Crystal record: MgYRh2Si2 (P-3m1)

This crystal was modelled from MgYRh2Ge2 (P-3m1) by replacing Ge by Si.

r2SCAN: meta-GGA DFT (our DFT code), gave the structure
HSE06: hybrid DFT (our DFT code), relaxed for itself
PBEsol: plane-wave DFT (our DFT code), relaxed for itself

Computing times, on virtual CPUs of a shared AMD EPYC server
Method | k-points | One run
r2SCAN (our DFT code) | 11×11×6 | 52 s on 1 CPU
PBEsol (our DFT code) | 11×11×6 | 36 s on 1 CPU
r2SCAN+SOC (our DFT code) | 11×11×6 | 79 s on 1 CPU
MS0 (VASP) | 11×11×6 | not given
HSE06 (our DFT code) | 9×9×5 | 32 s on 4 CPUs
One run is the wall time to compute the 6-atom cell from scratch, at fixed geometry with those k-points, plus any analysis of its bands, orbitals and charges, which differs between methods.

HSE06 tends to make a metal's bands too wide and its moments too large, so a GGA is often nearer to measurement. The density of states is a broadened average over interpolated bands, and can be 20% or more from the value at the Fermi level itself.

The crystal is trigonal (P-3m1). Its primitive cell in POSCAR format:
MgYRh2Si2
1.0
4.1793 0 0
-2.0896 3.6194 0
0 0 6.6536
Mg Si Y Rh
1 2 1 2
Direct
0 0 0.5
0.3333 0.6667 0.7249
0.6667 0.3333 0.2751
0 0 0
0.3333 0.6667 0.3555
0.6667 0.3333 0.6445

At 0 K, PBEsol finds no imaginary vibration at the zone centre.

Property | Method and value
Formation energy (eV/atom) | r2SCAN gives −0.921, HSE06 gives −1.017, PBEsol gives −0.892
Volume per atom (Å³) | r2SCAN gives 16.77, HSE06 gives 16.65, PBEsol gives 16.43
Bulk modulus (GPa) | r2SCAN gives 123, HSE06 gives 122, PBEsol gives 124
Density of states at E_F (states/eV per atom) | r2SCAN gives 0.39, HSE06 gives 0.31, PBEsol gives 0.42
Shear modulus (GPa) | r2SCAN gives 66, HSE06 gives 68, PBEsol gives 67
Debye temperature from elasticity (K) | r2SCAN gives 423, HSE06 gives 427, PBEsol gives 423

It has no band gap in r2SCAN, and the states at the Fermi level are mainly Rh d, Si p and Y d. It has none in HSE06 either.